Computed properties of AgScF4 (P4/mmm)

AgScF4 was built from AgAlF4 (P4/mmm; itself made from RbFeF4 by substitution) by replacing Al by Sc.

VASP relaxed the cell in PBEsol, with PBE PAW potentials (F, Sc_sv, Ag), a 520 eV cutoff, Gaussian smearing of 0.02 eV. That geometry also served for SCAN (GPAW). A copy was also relaxed with the machine-learned potential SevenNet-l3i5 and PBE (Quantum ESPRESSO).

Computing times, on virtual CPUs of a shared server
Method | k-points | One run
PBEsol (VASP) | 7×7×4 | not given
PBE (Quantum ESPRESSO) | 7×7×4 | 1.8 min on 2 CPUs
SCAN (GPAW) | 7×7×4 | not given
SevenNet-l3i5 | n/a | under 1 s on 1 CPU
One run is the wall time to compute the 6-atom cell from scratch, at fixed geometry with those k-points, plus any analysis of its bands, orbitals and charges, which differs between methods.

A machine-learned potential finds that this structure, once disturbed, distorts and gains at least 145 meV per atom.

Property | Method and value
Band gap (eV) | PBEsol gives 2.29, SCAN gives 2.77, PBE gives 2.44
Formation energy (eV/atom) | PBEsol gives −2.716, SevenNet-l3i5 gives −2.853
Volume per atom (Å³) | PBEsol gives 16.88, SevenNet-l3i5 gives 17.90, PBE gives 17.69
Harmonic-mean electron mass (m_e) | PBEsol gives 0.662
Highest TO phonon at Γ (cm⁻¹) | PBEsol gives 576, SevenNet-l3i5 gives 519

In PBEsol the gap is indirect; the valence edge is mainly Ag d and F p; the conduction edge is mainly Ag s.

At 0 K, PBEsol finds it unstable, with imaginary vibration at the zone centre (down to 109i cm⁻¹).

{"space_group": "P4/mmm (No. 123)", "abc_angstrom": [3.942, 3.942, 6.518], "angles": [90, 90, 90], "sites": [["F", "2h", 0.5, 0.5, 0.1936], ["F", "2e", 0, 0.5, 0.5], ["Sc", "1d", 0.5, 0.5, 0.5], ["Ag", "1a", 0, 0, 0]]}

Sc has 6 F at 1.97 to 2.00 Å; Ag has 8 F at 3.06 Å.